Relaxed structures: Ca5MgS6

In Ca5MgS6, every Ca atom was replaced by Zn, Sr, Cd or Ba. Each began in the structure of Ca5MgS6, and the atoms and the lattice relaxed within its symmetry.

Ca5MgS6 (C2/m), relaxed in r2SCAN+D3(BJ)-ATM:
{"group": "C2/m", "cell": {"a": 6.851, "b": 11.869, "c": 6.848, "beta": 109.49}, "sites": [["Ca", "2a", 0, 0, 0], ["Ca", "4g", 0, 0.3324, 0], ["Ca", "4h", 0, 0.1663, 0.5], ["Mg", "2d", 0, 0.5, 0.5], ["S", "4i", 0.2407, 0.5, 0.2577], ["S", "8j", 0.2425, 0.3387, 0.7437]]}

Zn5MgS6 (C2/m), unstable to distortion according to a learned potential, relaxed in PBEsol:
{"group": "C2/m", "cell": {"a": 6.211, "b": 10.699, "c": 6.189, "beta": 109.49}, "sites": [["Mg", "2d", 0, 0.5, 0.5], ["S", "4i", 0.2395, 0.5, 0.2382], ["S", "8j", 0.2297, 0.169, 0.2509], ["Zn", "2a", 0, 0, 0], ["Zn", "4g", 0, 0.3339, 0], ["Zn", "4h", 0, 0.1675, 0.5]]}

Sr5MgS6 (C2/m), relaxed in PBEsol:
{"group": "C2/m", "cell": {"a": 7.175, "b": 12.431, "c": 7.166, "beta": 109.52}, "sites": [["Mg", "2d", 0, 0.5, 0.5], ["S", "4i", 0.2353, 0.5, 0.2617], ["S", "8j", 0.2383, 0.3416, 0.7401], ["Sr", "2a", 0, 0, 0], ["Sr", "4g", 0, 0.3323, 0], ["Sr", "4h", 0, 0.1663, 0.5]]}

Cd5MgS6 (C2/m), relaxed in r2SCAN:
{"group": "C2/m", "cell": {"a": 6.638, "b": 11.495, "c": 6.636, "beta": 109.51}, "sites": [["Cd", "2a", 0, 0, 0], ["Cd", "4g", 0, 0.3323, 0], ["Cd", "4h", 0, 0.1661, 0.5], ["Mg", "2d", 0, 0.5, 0.5], ["S", "4i", 0.2448, 0.5, 0.2568], ["S", "8j", 0.2447, 0.3367, 0.7474]]}

Cd5MgS6 (C2/m), relaxed in PBEsol:
{"group": "C2/m", "cell": {"a": 6.575, "b": 11.388, "c": 6.574, "beta": 109.49}, "sites": [["Cd", "2a", 0, 0, 0], ["Cd", "4g", 0, 0.3322, 0], ["Cd", "4h", 0, 0.1662, 0.5], ["Mg", "2d", 0, 0.5, 0.5], ["S", "4i", 0.2461, 0.5, 0.2555], ["S", "8j", 0.2452, 0.3362, 0.7478]]}

Ba5MgS6 (C2/m), unstable to distortion according to a learned potential, relaxed in PBEsol:
{"group": "C2/m", "cell": {"a": 7.57, "b": 13.099, "c": 7.54, "beta": 109.63}, "sites": [["Ba", "2a", 0, 0, 0], ["Ba", "4g", 0, 0.3324, 0], ["Ba", "4h", 0, 0.1662, 0.5], ["Mg", "2d", 0, 0.5, 0.5], ["S", "4i", 0.2287, 0.5, 0.2643], ["S", "8j", 0.2323, 0.3459, 0.7347]]}

Ba5MgS6 (C2/m), unstable to distortion according to a learned potential, relaxed in r2SCAN+D3(BJ)-ATM:
{"group": "C2/m", "cell": {"a": 7.637, "b": 13.22, "c": 7.604, "beta": 109.62}, "sites": [["Ba", "2a", 0, 0, 0], ["Ba", "4g", 0, 0.3324, 0], ["Ba", "4h", 0, 0.1663, 0.5], ["Mg", "2d", 0, 0.5, 0.5], ["S", "4i", 0.2271, 0.5, 0.2664], ["S", "8j", 0.2318, 0.3463, 0.7344]]}

Sr5MgS6 (C2/m), held on the lattice of Ca5MgS6, relaxed in r2SCAN:
{"group": "C2/m", "cell": {"a": 6.885, "b": 11.929, "c": 6.882, "beta": 109.48}, "sites": [["Mg", "2d", 0, 0.5, 0.5], ["S", "4i", 0.232, 0.5, 0.2592], ["S", "8j", 0.2349, 0.3432, 0.7364], ["Sr", "2a", 0, 0, 0], ["Sr", "4g", 0, 0.3283, 0], ["Sr", "4h", 0, 0.1651, 0.5]]}

Sr5MgS6 (C2/m), held on the lattice of Ca5MgS6, relaxed in PBEsol:
{"group": "C2/m", "cell": {"a": 6.816, "b": 11.808, "c": 6.814, "beta": 109.49}, "sites": [["Mg", "2d", 0, 0.5, 0.5], ["S", "4i", 0.2322, 0.5, 0.2578], ["S", "8j", 0.235, 0.343, 0.7363], ["Sr", "2a", 0, 0, 0], ["Sr", "4g", 0, 0.3279, 0], ["Sr", "4h", 0, 0.1648, 0.5]]}
